Relaxed structures: VBGe2

In VBGe2, every V atom was replaced by Nb or Ta. Each began in the structure of VBGe2, and the atoms and the lattice relaxed within its symmetry.

VBGe2 (R3m), spin-polarized, unstable to distortion according to a learned potential, relaxed in PBE (Quantum ESPRESSO):
{"group": "R3m", "cell": {"a": 3.464, "c": 20.145}, "sites": [["B", "3a", 0, 0, 0.9921], ["Ge", "3a", 0, 0, 0.0976], ["Ge", "3a", 0, 0, 0.6465], ["V", "3a", 0, 0, 0.5139]]}

NbBGe2 (R3m), unstable to distortion according to a learned potential, relaxed in PBE (Quantum ESPRESSO):
{"group": "R3m", "cell": {"a": 3.227, "c": 20.734}, "sites": [["B", "3a", 0, 0, 0.9379], ["Ge", "3a", 0, 0, 0.1066], ["Ge", "3a", 0, 0, 0.6656], ["Nb", "3a", 0, 0, 0.5399]]}

TaBGe2 (R3m), relaxed in PBE (Quantum ESPRESSO):
{"group": "R3m", "cell": {"a": 3.075, "c": 23.861}, "sites": [["B", "3a", 0, 0, 0.01], ["Ge", "3a", 0, 0, 0.0947], ["Ge", "3a", 0, 0, 0.6283], ["Ta", "3a", 0, 0, 0.5169]]}

TaBGe2 (R3m), held on the lattice of VBGe2, relaxed in PBE (Quantum ESPRESSO):
{"group": "R3m", "cell": {"a": 3.463, "c": 20.147}, "sites": [["B", "3a", 0, 0, 0.9335], ["Ge", "3a", 0, 0, 0.1073], ["Ge", "3a", 0, 0, 0.6685], ["Ta", "3a", 0, 0, 0.5406]]}
